Crystal record: CaS3 (Pmm2)

CaS3 was derived from MgS3 (Pmm2) by replacing Mg by Ca.

The geometry is from PBEsol (GPAW, 600 eV cutoff) under symmetry constraints. Values from the machine-learned potential PET-OMat-S and PBE (VASP) follow a separate relaxation.

Computing times, on virtual CPUs of a shared server
Method | k-points | One run
PBEsol (GPAW) | 9×7×10 | 2.1 min on 2 CPUs
PBE (VASP) | 9×7×10 | not given
r2SCAN (VASP) | 9×7×10 | not given
PET-OMat-S | n/a | under 1 s on 1 CPU
One run is the wall time to compute the 4-atom cell from scratch, at fixed geometry with those k-points, plus any analysis of its bands, orbitals and charges, which differs between methods.

A machine-learned potential finds that this structure, once disturbed, distorts and gains at least 126 meV per atom. The density of states is a broadened average over interpolated bands, and can be 20% or more from the value at the Fermi level itself. The orbitals' densities at the program's own Fermi level add up to more than the PBEsol density of states. Two such values in three are over 10% too low, and some by half. In a related crystal, the mean Fermi velocity still moved on a denser k-mesh. The formation energy's elemental references include the S8 molecule. The Fermi velocity is from interpolated bands, which at times puts it 10 to 20% too low.

The crystal is orthorhombic (Pmm2). Its primitive cell in fractional coordinates:
a, b, c = 4.218, 5.092, 3.876 Å; α, β, γ = 90°, 90°, 90°
Ca 0 0.5 0.0866
S 0.5 0 0.5926
S 0 0 0.3878
S 0.5 0.5 0.5996

Method | Formation energy (eV/atom) | Volume per atom (Å³) | Density of states at E_F (states/eV per atom) | Mean Fermi velocity (10⁵ m/s)
PBEsol | −0.926 | 20.81 | 0.15 | 13.8
PET-OMat-S | −0.814 | 22.04 | n/a | n/a
PBE | −0.818 | 21.95 | 0.16 | 13.7

It has no band gap in PBEsol, and the states at the Fermi level are mainly S p. Local-orbital PBE in the program CP2K has no result, as it failed a test of convergence.

At 0 K, PET-OMat-S finds it unstable, with imaginary vibration at the zone centre (down to 58i cm⁻¹).